Relaxed structures from a DFT study of interstitial N in Ga2O3 (C2/m)

They can include metastable forms and reference structures, such as a clean host or a free molecule. Learned potentials proposed many of the starting structures, and made any amorphous part.

A periodic cell (Ga32NO48, net moment 1 μB), relaxed in HSE06:
81
Lattice="7.5168 1.5199 -5.6385 -6.1282 7.5993 -0.0024 4.7396 7.5993 5.6432" pbc="T T T"
O 3.46 6.048 -5.277
Ga 5.348 3 -4.596
Ga 5.35 6.04 -4.596
O 7.242 3.01 -4.282
O 1.121 7.559 -4.266
Ga 8.216 4.53 -3.974
Ga 2.137 6.056 -3.963
Ga 2.102 9.09 -4.006
O 4.996 7.549 -3.451
O 4.988 1.496 -3.444
O 4.996 4.528 -3.435
O 2.571 3.024 -2.194
O 2.605 6.061 -2.206
O 8.523 7.582 -2.169
O 2.534 9.124 -2.225
O 2.5 12.148 -2.192
Ga -0.672 6.047 -1.65
Ga 5.49 7.586 -1.7
Ga -0.694 9.097 -1.677
Ga 5.439 10.604 -1.669
Ga 5.402 4.535 -1.649
O 0.309 4.522 -1.383
O 0.291 7.584 -1.409
O 0.265 10.622 -1.361
Ga 5.562 13.547 -1.351
O 6.383 6.042 -1.321
O 6.427 9.105 -1.341
O 6.527 12.013 -1.205
Ga 2.188 1.485 -1.056
Ga 2.188 7.613 -1.091
Ga 2.201 4.549 -1.038
Ga 8.304 6.059 -1.021
Ga 8.332 9.098 -1.019
Ga 2.183 10.634 -1.043
O -2.015 6.046 -0.363
O 4.11 7.651 -0.433
O -2.032 9.08 -0.377
O 10.24 9.054 -0.381
O 4.092 10.662 -0.37
O 4.083 4.559 -0.3
O 4.079 13.658 -0.273
O 1.996 6.136 0.261
O -4.069 7.562 0.349
O 2.048 9.135 0.329
O 2.033 3.006 0.354
O 8.162 7.569 0.388
O 8.226 10.591 0.387
O 2.02 12.153 0.376
Ga 3.95 6.236 0.873
Ga -2.168 7.534 1.034
Ga 3.955 9.19 1.014
Ga -2.174 10.508 1.001
Ga 3.911 12.166 1.091
Ga 3.929 15.174 1.069
O -0.257 4.543 1.357
O 5.802 6.07 1.407
O -0.256 7.578 1.353
O 5.863 9.133 1.374
O -0.267 10.595 1.385
O 5.848 12.156 1.413
Ga 0.744 6.062 1.654
Ga 6.816 7.59 1.67
Ga 0.744 9.088 1.663
Ga 6.864 10.641 1.662
Ga 0.675 12.143 1.666
O 3.605 7.71 2.138
O -2.525 9.001 2.202
O 3.578 10.655 2.213
O 3.564 13.669 2.241
O 3.169 5.302 2.328
N -2.544 11.66 2.523
O 1.214 9.073 3.435
O 1.155 12.128 3.438
O 1.169 15.173 3.434
Ga 4.026 7.516 3.91
Ga 4.08 10.588 3.973
O 5.03 9.05 4.25
O -1.073 13.624 4.285
Ga 0.895 10.588 4.592
Ga 0.838 13.654 4.593
O 2.744 10.609 5.281

A periodic cell (Ga32NO48, charge -1), relaxed in HSE06:
81
Lattice="7.5168 1.5199 -5.6385 -6.1282 7.5993 -0.0024 4.7396 7.5993 5.6432" pbc="T T T"
O 3.457 6.108 -5.303
Ga 5.305 3.029 -4.642
Ga 5.308 6.084 -4.638
O 7.224 3.017 -4.324
O 1.087 7.545 -4.327
Ga 2.02 5.97 -4.063
Ga 2.067 9.074 -4.04
O 5.003 1.502 -3.483
O 4.983 4.549 -3.484
O 4.983 7.613 -3.481
O 2.613 3.016 -2.252
O 2.61 6.096 -2.259
O 2.522 9.11 -2.264
O 2.538 12.145 -2.259
O 8.659 7.604 -2.246
Ga 5.419 4.546 -1.71
Ga -0.692 6.052 -1.727
Ga 5.432 7.586 -1.71
Ga -0.69 9.098 -1.712
Ga 5.408 10.616 -1.743
O 6.406 6.064 -1.393
O 0.296 7.575 -1.438
O 6.41 9.107 -1.423
O 0.28 10.628 -1.397
N 6.411 12.169 -1.319
Ga 2.178 4.559 -1.161
Ga 2.208 1.531 -1.103
O 0.222 4.565 -1.132
Ga 8.322 6.073 -1.097
Ga 2.208 7.583 -1.11
Ga 8.32 9.123 -1.073
Ga 2.197 10.635 -1.094
O 4.087 4.553 -0.407
O -2.037 6.1 -0.412
O 4.095 7.602 -0.406
O -2.021 9.111 -0.406
O 10.226 9.116 -0.408
O 4.06 10.597 -0.426
O 4.054 13.719 -0.429
O 6.099 12.165 0.092
O 2.035 3.025 0.314
O 2.037 6.09 0.315
O -4.105 7.598 0.305
O 8.142 7.619 0.32
O 2.017 9.107 0.303
O 8.189 10.607 0.344
O 2.052 12.158 0.303
Ga 3.924 6.085 0.979
Ga -2.2 7.592 0.978
Ga 3.905 9.125 0.995
Ga -2.209 10.646 0.976
Ga 4.014 12.157 1.008
Ga 3.911 15.188 0.992
O 5.838 6.095 1.335
O -0.289 7.601 1.319
O 5.816 9.163 1.329
O -0.316 4.553 1.432
O -0.296 10.658 1.392
Ga 0.688 3.025 1.602
Ga 0.697 6.074 1.609
Ga 6.807 7.639 1.621
Ga 0.698 9.12 1.614
Ga 6.761 10.733 1.59
Ga 0.729 12.184 1.607
O 3.557 4.574 2.131
O -2.556 9.112 2.124
O 3.584 7.602 2.15
O 3.5 10.626 2.159
O 5.646 12.146 2.161
O 3.515 13.688 2.157
O 1.184 9.093 3.381
O 1.194 12.192 3.38
O 1.142 15.211 3.391
Ga 4.037 7.629 3.927
Ga 4.059 10.676 3.911
Ga -2.111 12.198 3.896
O 5.033 9.147 4.203
O -1.105 13.707 4.207
Ga 0.865 10.644 4.51
Ga 0.808 13.682 4.559
O 2.702 10.635 5.223

A periodic cell (Ga32NO48, charge -3), relaxed in HSE06:
81
Lattice="7.5168 1.5199 -5.6385 -6.1282 7.5993 -0.0024 4.7396 7.5993 5.6432" pbc="T T T"
O 3.477 6.572 -5.379
Ga 5.186 3.003 -4.592
Ga 5.2 6.073 -4.608
O 7.179 2.958 -4.418
O 1.085 7.496 -4.34
Ga 8.029 4.541 -4.058
Ga 2.118 5.936 -4.11
Ga 2.035 9.043 -4.096
O 4.982 7.624 -3.478
O 5.059 1.456 -3.434
O 5.4 4.537 -3.413
O 8.619 7.565 -2.298
O 2.492 9.086 -2.305
O 2.422 12.136 -2.293
O 2.484 3.039 -2.224
O 2.485 6.074 -2.247
Ga -0.703 6.084 -1.765
Ga 5.402 7.602 -1.708
Ga -0.713 9.087 -1.659
Ga 5.484 10.679 -1.674
Ga 5.465 4.536 -1.612
O 6.395 9.088 -1.451
O 0.197 4.532 -1.406
O 6.384 6.096 -1.36
O 0.292 7.581 -1.407
O 0.281 10.59 -1.339
N 6.428 12.172 -1.3
Ga 2.121 1.58 -1.079
Ga 2.137 4.557 -1.117
Ga 8.304 6.056 -1.106
Ga 2.181 7.579 -1.121
Ga 8.334 9.067 -1.144
Ga 2.186 10.598 -1.133
O -1.989 6.255 -0.462
O 4.015 10.591 -0.45
O 4.034 13.66 -0.451
O 4.065 4.556 -0.395
O 4.056 7.583 -0.424
O 10.254 8.988 -0.45
O -2.061 9.181 -0.39
O 1.962 3.078 0.349
O 2.01 6.068 0.307
O 8.141 7.444 0.3
O -4.115 7.743 0.291
O 1.998 9.086 0.3
O 1.979 12.13 0.292
O 8.194 10.016 0.423
Ga 3.897 6.074 1.007
Ga -2.219 7.631 0.978
Ga 3.884 9.135 0.982
Ga -2.256 10.649 1.048
Ga 3.82 12.155 0.985
Ga 3.915 15.169 0.961
O -0.351 4.61 1.244
O 7.999 12.131 1.17
O 5.811 6.113 1.338
O -0.294 7.657 1.344
O 5.76 9.169 1.323
O -0.306 10.669 1.348
Ga 6.802 7.676 1.549
O 5.562 12.131 1.509
Ga 0.643 6.099 1.566
Ga 6.84 10.733 1.559
Ga 0.713 9.169 1.679
Ga 0.682 12.192 1.652
O 3.522 7.604 2.124
O 3.386 10.607 2.143
O 3.464 13.702 2.149
O 3.552 4.584 2.172
O -2.565 9.118 2.173
O 1.119 15.305 3.338
O 1.198 9.111 3.435
O 1.237 12.218 3.379
Ga 4.021 7.604 3.893
Ga 3.896 10.65 3.899
Ga -2.032 12.146 3.963
O -1.082 13.727 4.121
O 4.942 9.164 4.169
Ga 0.855 13.786 4.456
Ga 0.707 10.735 4.724
O 2.597 10.639 5.259

A periodic cell (Ga32NO48, charge -2, net moment 1 μB), relaxed in HSE06:
81
Lattice="7.5168 1.5199 -5.6385 -6.1282 7.5993 -0.0024 4.7396 7.5993 5.6432" pbc="T T T"
O 3.476 6.56 -5.377
Ga 5.24 2.992 -4.605
Ga 5.224 6.086 -4.611
O 7.201 2.954 -4.398
O 3.256 4.555 -4.44
O 1.082 7.509 -4.325
Ga 2.126 5.966 -4.085
Ga 2.06 9.042 -4.084
Ga 8.043 4.543 -4.049
O 4.983 7.626 -3.476
O 5.013 1.468 -3.445
O 5.413 4.537 -3.422
O 8.629 7.563 -2.297
O 2.507 9.091 -2.292
O 2.43 12.139 -2.279
O 2.488 3.038 -2.222
O 2.479 6.078 -2.235
Ga -0.693 6.093 -1.757
Ga 5.396 7.59 -1.706
Ga -0.723 9.095 -1.673
Ga 5.406 10.604 -1.688
Ga 5.458 4.537 -1.624
O 0.226 4.541 -1.469
O 6.383 6.093 -1.356
O 0.289 7.597 -1.414
O 6.388 9.083 -1.447
O 0.267 10.592 -1.314
N 6.402 12.163 -1.307
Ga 8.339 9.056 -1.151
Ga 2.128 1.57 -1.075
Ga 2.146 4.557 -1.105
Ga 8.289 6.061 -1.101
Ga 2.176 7.586 -1.11
Ga 2.168 10.597 -1.127
O -1.98 6.228 -0.455
O 4.028 13.664 -0.451
O 4.068 4.561 -0.391
O 4.059 7.589 -0.413
O 10.264 8.999 -0.442
O -2.061 9.175 -0.389
O 4.01 10.589 -0.447
O 1.967 3.08 0.347
O 2.017 6.074 0.312
O 8.144 7.477 0.302
O -4.102 7.735 0.298
O 2.002 9.096 0.308
O 8.208 10.123 0.333
O 1.972 12.13 0.306
Ga 3.901 6.082 1.004
Ga -2.211 7.622 0.968
Ga 3.899 9.13 0.99
Ga -2.259 10.647 1.023
Ga 3.793 12.153 1.011
Ga 3.917 15.175 0.97
O -0.331 4.609 1.228
O 5.811 6.105 1.347
O -0.295 7.654 1.345
O 5.788 9.173 1.323
O 5.595 12.136 1.286
O -0.337 10.664 1.422
Ga 0.649 6.101 1.567
Ga 6.801 7.661 1.562
Ga 6.864 10.726 1.575
Ga 0.712 9.164 1.669
Ga 0.675 12.184 1.664
O 3.53 7.608 2.135
O 3.415 10.608 2.149
O 3.556 4.573 2.172
O -2.563 9.126 2.171
O 3.472 13.697 2.152
O 1.12 15.283 3.348
O 1.144 9.138 3.439
O 1.18 12.164 3.409
Ga 4.035 7.613 3.902
Ga 3.921 10.652 3.904
Ga -2.102 12.209 3.95
O -1.088 13.719 4.134
O 4.957 9.165 4.179
Ga 0.857 13.763 4.458
Ga 0.761 10.666 4.814
O 2.643 10.638 5.274

A periodic cell (Ga32NO48, charge -2, net moment 1 μB), relaxed in HSE06:
81
Lattice="7.5168 1.5199 -5.6385 -6.1282 7.5993 -0.0024 4.7396 7.5993 5.6432" pbc="T T T"
O 3.438 6.08 -5.32
Ga 5.289 3.019 -4.651
Ga 5.311 6.084 -4.656
O 7.208 3.022 -4.344
O 1.103 7.536 -4.35
Ga 2.09 6.008 -3.995
Ga 2.048 9.078 -4.049
O 5.033 1.47 -3.51
O 4.966 4.549 -3.502
O 4.997 7.617 -3.5
O 1.424 4.59 -3.054
O 8.613 7.622 -2.261
O 2.461 9.135 -2.274
O 2.488 12.16 -2.271
O 2.805 2.833 -2.247
O 2.835 6.301 -2.225
Ga 5.382 4.554 -1.722
Ga -0.689 6.027 -1.715
Ga 5.376 7.598 -1.713
Ga -0.739 9.091 -1.721
Ga 5.418 10.655 -1.69
N 6.475 12.173 -1.629
O 6.364 6.074 -1.395
O 0.275 7.571 -1.45
O 6.39 9.107 -1.416
O 0.235 10.63 -1.426
Ga 2.24 4.556 -1.339
Ga 2.223 1.492 -1.087
O 0.188 4.55 -1.061
Ga 8.282 6.097 -1.13
Ga 2.194 7.626 -1.073
Ga 8.299 9.13 -1.088
Ga 2.149 10.639 -1.125
O 3.983 10.544 -0.489
O 4.007 13.768 -0.496
O 4.044 4.561 -0.427
O -2.049 6.079 -0.417
O -2.008 9.061 -0.364
O 10.214 9.112 -0.421
O 4.113 7.654 -0.349
O 2.034 2.985 0.313
O 2.024 6.142 0.313
O -4.117 7.578 0.302
O 8.135 7.609 0.327
O 1.992 9.129 0.32
O 8.174 10.616 0.323
O 2.035 12.167 0.302
O 5.808 12.091 0.412
Ga 3.974 12.149 0.895
Ga 3.885 6.096 0.977
Ga -2.209 7.607 1
Ga 3.924 9.14 0.988
Ga -2.252 10.644 1.013
Ga 3.929 15.164 0.963
O 5.816 6.094 1.333
O -0.302 7.605 1.323
O -0.31 10.667 1.314
O 5.828 9.167 1.353
O -0.327 4.553 1.456
Ga 0.685 3.027 1.578
Ga 0.686 6.079 1.588
Ga 6.796 7.637 1.622
Ga 0.664 9.13 1.621
Ga 6.776 10.741 1.612
Ga 0.701 12.183 1.612
O 3.518 4.598 2.129
O 3.645 10.685 2.14
O 3.655 13.622 2.127
O 3.578 7.624 2.16
O -2.589 9.102 2.152
O 1.207 9.093 3.368
O 1.227 12.183 3.364
O 1.158 15.16 3.384
Ga 4.035 7.623 3.925
Ga 4.053 10.673 3.937
Ga -2.096 12.169 3.913
O 5.036 9.139 4.2
O -1.106 13.702 4.197
Ga 0.803 10.636 4.532
Ga 0.804 13.658 4.547
O 2.682 10.621 5.218

A periodic cell (Ga32NO48, charge +1), relaxed in HSE06:
81
Lattice="7.5168 1.5199 -5.6385 -6.1282 7.5993 -0.0024 4.7396 7.5993 5.6432" pbc="T T T"
O 3.436 6.044 -5.283
Ga 5.33 3.001 -4.594
Ga 5.319 6.032 -4.598
O 7.226 3.013 -4.278
O 1.115 7.553 -4.269
Ga 8.189 4.534 -3.984
Ga 2.092 9.092 -4.015
Ga 2.15 6.066 -3.926
O 4.966 7.546 -3.459
O 4.98 1.499 -3.436
O 4.972 4.524 -3.428
O 2.542 3.033 -2.202
O 2.587 6.063 -2.169
O 8.627 7.559 -2.213
O 2.52 9.13 -2.232
O 2.562 12.172 -2.217
Ga 5.403 4.533 -1.651
Ga 5.482 7.585 -1.721
Ga -0.675 9.104 -1.678
Ga 5.438 10.579 -1.674
Ga -0.684 6.055 -1.636
O 0.303 4.534 -1.367
O 6.393 6.045 -1.352
O 0.292 7.585 -1.383
O 6.454 9.086 -1.386
O 0.282 10.632 -1.354
O 6.542 12.005 -1.281
Ga 2.184 1.48 -1.088
Ga 2.178 7.628 -1.083
Ga 2.208 10.641 -1.055
Ga 5.616 13.535 -1.134
Ga 2.192 4.541 -1.026
Ga 8.3 6.064 -1.029
Ga 8.358 9.086 -1.045
O 4.107 7.667 -0.458
O -2.032 6.051 -0.361
O -2.042 9.086 -0.402
O 10.242 9.051 -0.378
O 4.098 10.655 -0.372
O 4.089 4.557 -0.283
O 4.061 13.655 -0.237
O 2.03 6.109 0.33
O -4.081 7.574 0.335
O 2.046 9.131 0.343
O 2.04 3.028 0.373
O 8.158 7.567 0.362
O 8.22 10.59 0.37
O 2.021 12.144 0.362
Ga 3.977 6.263 0.802
Ga -2.205 7.526 1.033
Ga 3.947 9.193 1.034
Ga -2.188 10.47 0.959
Ga 3.891 12.169 1.122
Ga 3.912 15.18 1.091
O -0.289 7.594 1.345
O 5.861 9.142 1.347
O -0.288 4.545 1.358
O 5.802 6.065 1.379
O -0.314 10.618 1.409
O 5.853 12.179 1.362
Ga 0.685 6.078 1.637
Ga 6.808 7.598 1.646
Ga 6.857 10.652 1.647
Ga 0.718 9.101 1.656
Ga 0.683 12.146 1.658
O 3.651 7.667 2.134
O -2.538 9.011 2.195
O 3.589 10.655 2.225
O 3.552 13.675 2.26
O 3.363 5.243 2.412
N -2.567 11.664 2.603
O 1.225 9.065 3.414
O 1.16 12.123 3.427
O 1.142 15.167 3.413
Ga 4.037 7.524 3.925
Ga 4.08 10.598 3.989
O 5.027 9.057 4.258
O -1.07 13.611 4.291
Ga 0.913 10.573 4.575
Ga 0.846 13.65 4.578
O 2.738 10.612 5.285

A periodic cell (Ga32NO48, charge +3), relaxed in DD-RSH-CAM:
81
Lattice="7.5168 1.5199 -5.6385 -6.1282 7.5993 -0.0024 4.7396 7.5993 5.6432" pbc="T T T"
O 3.425 6.098 -5.283
Ga 5.255 6.098 -4.561
Ga 5.26 3.024 -4.545
O 7.16 3.079 -4.253
O 1.123 7.67 -4.26
Ga 2.053 6.121 -4.016
Ga 2.103 9.211 -3.929
O 4.951 4.576 -3.45
O 4.985 1.528 -3.381
O 4.968 7.631 -3.436
N 3.552 11.007 -3.202
O 3.256 11.87 -2.455
O 2.578 3.034 -2.24
O 2.462 6.08 -2.228
O 8.657 7.609 -2.165
O 2.433 9.106 -2.109
Ga 5.511 4.596 -1.732
Ga -0.673 6.039 -1.664
Ga 5.431 7.623 -1.668
Ga -0.659 9.111 -1.635
O 6.48 6.112 -1.425
O 6.447 9.127 -1.36
O 0.311 10.66 -1.368
O 6.434 12.216 -1.361
O 0.26 4.466 -1.284
O 0.258 7.569 -1.307
Ga 5.55 10.67 -1.347
Ga 2.25 1.541 -1.078
Ga 2.259 4.566 -1.138
Ga 2.175 7.538 -1.022
Ga 8.378 9.166 -1.035
Ga 8.272 6.28 -0.841
Ga 2.092 10.46 -0.789
O 4.143 4.622 -0.462
O -2.053 6.072 -0.408
O 4.092 7.608 -0.36
O 4.047 13.662 -0.413
O 10.212 9.129 -0.329
O -1.993 9.153 -0.28
O 4.042 10.616 -0.329
O 2.095 3.081 0.237
O 2.012 12.168 0.252
O 2.052 6.078 0.389
O -4.059 7.642 0.39
O 8.168 10.669 0.36
O 8.181 7.659 0.457
O 2.014 9.047 0.464
Ga 0.312 3.06 0.647
Ga -2.062 10.822 0.819
Ga -2.162 7.48 0.903
Ga 3.943 12.199 0.999
Ga 3.943 6.142 1.058
Ga 3.941 9.092 1.069
Ga 3.97 15.248 1.106
O 5.874 6.098 1.335
O 5.838 12.169 1.347
O -0.337 4.563 1.39
O 5.834 9.165 1.377
O -0.264 10.631 1.373
O -0.336 7.584 1.453
Ga 0.703 6.045 1.692
Ga 6.788 7.638 1.7
Ga 0.662 9.087 1.735
Ga 6.842 10.669 1.663
Ga 0.703 12.176 1.662
O 3.677 4.561 2.127
O 3.523 10.672 2.107
O 3.655 13.673 2.192
O 3.674 7.63 2.261
O -2.705 9.192 2.419
O 1.153 12.175 3.428
O 1.157 9.161 3.477
O 1.093 15.223 3.467
Ga 3.907 10.652 3.829
Ga -2.108 12.188 3.928
Ga 4.072 7.639 4.056
O -1.117 13.689 4.277
O 4.993 9.239 4.387
Ga 0.825 10.688 4.62
Ga 0.779 13.682 4.588
O 2.753 10.67 5.292

A periodic cell (Ga32NO48, charge +2, net moment 1 μB), relaxed in DD-RSH-CAM:
81
Lattice="7.5168 1.5199 -5.6385 -6.1282 7.5993 -0.0024 4.7396 7.5993 5.6432" pbc="T T T"
O 3.43 6.13 -5.23
Ga 1.601 9.143 -5.162
Ga 5.325 6.094 -4.572
Ga 5.258 3.095 -4.513
O 7.162 3.05 -4.295
O 1.064 7.639 -4.256
Ga 8.212 4.515 -3.933
Ga 2.091 6.129 -3.929
O 4.98 1.534 -3.4
O 4.969 4.6 -3.382
O 5.045 7.641 -3.42
N 2.763 8.534 -2.676
O 2.726 9.653 -2.637
O 2.481 2.981 -2.191
O 2.451 5.984 -2.132
O 8.692 7.653 -2.149
O 2.486 12.199 -2.135
Ga 5.447 4.578 -1.624
Ga -0.643 6.049 -1.607
Ga 5.477 7.603 -1.644
Ga -0.646 9.116 -1.648
Ga 5.466 10.675 -1.637
Ga 5.45 13.709 -1.574
O 0.35 7.595 -1.371
O 0.331 10.649 -1.374
O 0.268 4.49 -1.312
O 6.435 6.094 -1.308
O 6.417 9.14 -1.331
O 6.432 12.185 -1.315
Ga 2.296 1.469 -1.086
Ga 2.173 4.452 -1.01
Ga 8.358 6.145 -1.016
Ga 8.305 9.158 -0.989
Ga 2.144 7.366 -0.825
Ga 2.124 10.857 -0.799
O 4.049 7.611 -0.436
O -1.991 9.102 -0.358
O 4.057 10.639 -0.387
O 4.096 4.531 -0.332
O -2.001 6.096 -0.336
O 10.313 9.125 -0.32
O 4.082 13.676 -0.312
O -4.089 7.61 0.233
O 2.029 9.139 0.264
O 2.057 2.998 0.407
O 8.187 7.633 0.384
O 8.17 10.629 0.4
O 2.033 5.98 0.453
O 2.047 12.219 0.496
Ga 3.951 6.002 1.038
Ga -2.136 7.61 1.041
Ga 3.95 9.145 0.96
Ga -2.178 10.624 1.08
Ga 3.966 12.187 1.136
Ga 3.885 15.182 1.133
O -0.287 4.532 1.433
O 5.82 6.099 1.391
O -0.222 7.594 1.363
O 5.825 9.121 1.362
O -0.25 10.635 1.37
O 5.858 12.186 1.394
Ga 6.816 7.612 1.642
Ga 0.672 6.047 1.74
Ga 0.728 9.12 1.68
Ga 6.796 10.647 1.673
Ga 0.648 12.181 1.731
O 3.52 7.598 2.046
O -2.455 9.105 2.216
O 3.645 10.603 2.221
O 3.675 4.555 2.269
O 3.629 13.676 2.276
O 1.178 15.18 3.383
O 1.165 9.127 3.464
O 1.091 12.18 3.487
Ga 3.855 7.59 3.772
Ga 4.025 10.579 4.029
O 4.961 8.981 4.356
O -1.164 13.804 4.366
Ga 0.814 10.661 4.643
Ga 0.89 13.7 4.585
O 2.667 10.659 5.304

A periodic cell (Ga32NO48, charge +1, net moment 2 μB), relaxed in DD-RSH-CAM:
81
Lattice="7.5168 1.5199 -5.6385 -6.1282 7.5993 -0.0024 4.7396 7.5993 5.6432" pbc="T T T"
O 3.441 6.052 -5.274
Ga 5.346 3.004 -4.601
Ga 5.346 6.033 -4.604
O 7.247 3.014 -4.292
O 1.129 7.548 -4.297
Ga 8.213 4.531 -3.972
Ga 2.093 9.088 -4.014
Ga 2.146 6.059 -3.927
O 5.027 1.497 -3.451
O 5.023 7.546 -3.459
O 5.022 4.529 -3.434
O 2.525 3.03 -2.188
O 2.58 6.059 -2.174
O 8.548 7.582 -2.18
O 2.494 9.124 -2.225
O 2.48 12.156 -2.186
Ga 5.419 4.538 -1.65
Ga 5.487 7.594 -1.706
Ga -0.661 9.094 -1.693
Ga 5.434 10.606 -1.674
Ga -0.668 6.052 -1.645
O 0.311 4.535 -1.359
O 0.297 7.58 -1.395
O 6.425 9.11 -1.361
O 6.377 6.053 -1.321
O 0.266 10.624 -1.344
O 6.512 12.034 -1.248
Ga 5.651 13.593 -1.151
Ga 2.184 1.478 -1.077
Ga 2.182 7.62 -1.075
Ga 2.197 4.547 -1.019
Ga 8.291 6.065 -1.02
Ga 8.33 9.098 -1.024
Ga 2.188 10.637 -1.039
O -2.024 6.044 -0.373
O 4.107 7.66 -0.439
O -2.032 9.058 -0.423
O 10.231 9.062 -0.384
O 4.088 10.659 -0.376
O 4.096 4.548 -0.278
O 4.078 13.656 -0.267
O 2.033 6.141 0.303
O -4.064 7.571 0.346
O 2.082 3.017 0.394
O 8.162 7.565 0.385
O 2.056 9.132 0.353
O 8.221 10.596 0.387
O 2.024 12.154 0.386
Ga 3.982 6.263 0.838
Ga -2.133 10.436 0.905
Ga -2.178 7.517 1.026
Ga 3.951 9.184 1.027
Ga 3.906 12.16 1.099
Ga 3.92 15.176 1.076
O -0.257 4.539 1.348
O -0.267 7.584 1.337
O 5.792 6.06 1.396
O 5.86 9.13 1.361
O -0.293 10.602 1.38
O 5.859 12.17 1.379
Ga 0.706 6.069 1.647
Ga 6.804 7.588 1.656
Ga 0.725 9.09 1.661
Ga 6.85 10.642 1.658
Ga 0.671 12.141 1.663
O 3.649 7.65 2.144
O 3.035 5.102 2.231
O -2.478 9.027 2.174
O 3.619 10.65 2.218
O 3.6 13.668 2.243
N -2.535 11.695 2.599
O 1.177 9.078 3.432
O 1.112 12.125 3.439
O 1.128 15.169 3.423
Ga 4.033 7.563 3.938
Ga 4.083 10.612 3.986
O 5.028 9.076 4.265
O -1.071 13.659 4.266
Ga 0.892 10.583 4.596
Ga 0.852 13.659 4.588
O 2.731 10.617 5.275

A periodic cell (Ga32NO48, net moment 1 μB), relaxed in DD-RSH-CAM:
81
Lattice="7.5168 1.5199 -5.6385 -6.1282 7.5993 -0.0024 4.7396 7.5993 5.6432" pbc="T T T"
O 3.464 6.05 -5.263
Ga 5.348 3.002 -4.601
Ga 5.351 6.039 -4.599
O 7.245 3.013 -4.29
O 1.121 7.562 -4.278
Ga 8.214 4.532 -3.974
Ga 2.125 6.059 -3.966
Ga 2.093 9.09 -4.007
O 5.038 7.548 -3.45
O 5.026 1.496 -3.446
O 5.033 4.528 -3.436
O 2.531 3.024 -2.193
O 2.558 6.062 -2.206
O 8.522 7.574 -2.171
O 2.494 9.121 -2.222
O 2.468 12.143 -2.186
Ga 5.491 7.584 -1.692
Ga -0.689 9.099 -1.674
Ga 5.455 10.602 -1.66
Ga 5.413 4.536 -1.646
Ga -0.671 6.049 -1.643
O 0.302 4.526 -1.367
O 0.281 7.587 -1.393
O 0.263 10.621 -1.352
Ga 5.55 13.553 -1.356
O 6.385 6.043 -1.32
O 6.429 9.097 -1.336
O 6.517 12.024 -1.202
Ga 2.181 1.487 -1.052
Ga 2.177 7.608 -1.084
Ga 2.196 4.55 -1.036
Ga 8.302 6.057 -1.015
Ga 8.335 9.093 -1.021
Ga 2.182 10.628 -1.035
O -2.026 6.048 -0.37
O 4.102 7.639 -0.436
O -2.04 9.083 -0.383
O 10.234 9.055 -0.391
O 4.091 10.652 -0.377
O 4.077 4.562 -0.317
O 4.077 13.652 -0.272
O 2 6.141 0.265
O 2.054 9.134 0.341
O 2.039 3.002 0.362
O -4.065 7.564 0.359
O 8.169 7.569 0.395
O 8.229 10.59 0.394
O 2.028 12.15 0.385
Ga 3.957 6.238 0.868
Ga -2.166 7.529 1.035
Ga 3.958 9.193 1.016
Ga -2.17 10.501 0.992
Ga 3.917 12.168 1.089
Ga 3.932 15.173 1.063
O -0.251 7.574 1.347
O -0.252 4.542 1.35
O 5.815 6.07 1.385
O 5.871 9.133 1.358
O -0.264 10.596 1.37
O 5.854 12.157 1.398
Ga 0.74 6.06 1.652
Ga 6.813 7.591 1.667
Ga 0.733 9.088 1.658
Ga 6.856 10.641 1.658
Ga 0.672 12.142 1.664
O 3.651 7.713 2.136
O -2.478 9 2.202
O 3.619 10.66 2.212
O 3.603 13.67 2.241
O 3.197 5.301 2.308
N -2.53 11.67 2.506
O 1.171 9.076 3.436
O 1.117 12.126 3.441
O 1.124 15.171 3.44
Ga 4.037 7.523 3.914
Ga 4.083 10.593 3.98
O 5.024 9.056 4.264
O -1.082 13.625 4.298
Ga 0.882 10.588 4.6
Ga 0.828 13.65 4.602
O 2.732 10.611 5.272

A periodic cell (Ga32NO48, charge -1), relaxed in DD-RSH-CAM:
81
Lattice="7.5168 1.5199 -5.6385 -6.1282 7.5993 -0.0024 4.7396 7.5993 5.6432" pbc="T T T"
O 3.459 6.105 -5.293
Ga 5.306 3.026 -4.644
Ga 5.309 6.083 -4.639
O 7.227 3.017 -4.334
O 1.091 7.544 -4.334
Ga 2.018 5.972 -4.06
Ga 2.061 9.075 -4.038
O 5.036 1.501 -3.484
O 5.018 4.546 -3.484
O 5.02 7.611 -3.483
O 2.486 9.111 -2.258
O 2.5 12.145 -2.253
O 2.579 3.01 -2.239
O 2.575 6.102 -2.248
O 8.621 7.601 -2.241
Ga 5.427 4.545 -1.706
Ga -0.69 6.056 -1.72
Ga 5.436 7.584 -1.706
Ga -0.687 9.1 -1.709
Ga 5.407 10.612 -1.739
O 6.406 6.063 -1.396
O 0.289 7.577 -1.424
O 6.402 9.105 -1.413
O 0.277 10.627 -1.393
N 6.402 12.169 -1.325
O 0.229 4.564 -1.175
Ga 2.178 4.56 -1.156
Ga 2.203 1.529 -1.092
Ga 8.319 6.072 -1.088
Ga 2.202 7.585 -1.101
Ga 8.312 9.122 -1.067
Ga 2.193 10.636 -1.085
O 4.084 4.553 -0.415
O -2.046 6.098 -0.417
O 4.09 7.603 -0.413
O -2.028 9.108 -0.413
O 10.216 9.117 -0.417
O 4.053 10.595 -0.432
O 4.047 13.724 -0.435
O 6.095 12.168 0.071
O 2.04 3.022 0.328
O 2.041 6.092 0.328
O -4.1 7.594 0.318
O 8.147 7.623 0.332
O 2.024 9.106 0.315
O 2.059 12.159 0.314
O 8.191 10.61 0.355
Ga 3.926 6.087 0.974
Ga -2.195 7.591 0.974
Ga 3.911 9.125 0.99
Ga -2.206 10.646 0.975
Ga 4.026 12.157 1.011
Ga 3.914 15.189 0.988
O 5.844 6.097 1.32
O -0.284 7.599 1.311
O 5.822 9.166 1.323
O -0.306 4.552 1.393
O -0.285 10.657 1.361
Ga 0.683 3.023 1.604
Ga 0.69 6.074 1.61
Ga 6.801 7.64 1.621
Ga 0.692 9.119 1.613
Ga 6.761 10.732 1.595
Ga 0.722 12.184 1.605
O 3.596 4.578 2.126
O 3.62 7.605 2.149
O -2.519 9.11 2.121
O 5.673 12.147 2.135
O 3.54 10.625 2.158
O 3.554 13.69 2.156
O 1.149 9.092 3.384
O 1.16 12.193 3.382
O 1.106 15.211 3.396
Ga 4.041 7.629 3.93
Ga 4.06 10.671 3.918
Ga -2.112 12.201 3.899
O 5.026 9.145 4.217
O -1.113 13.707 4.217
Ga 0.86 10.645 4.514
Ga 0.802 13.682 4.564
O 2.692 10.636 5.217
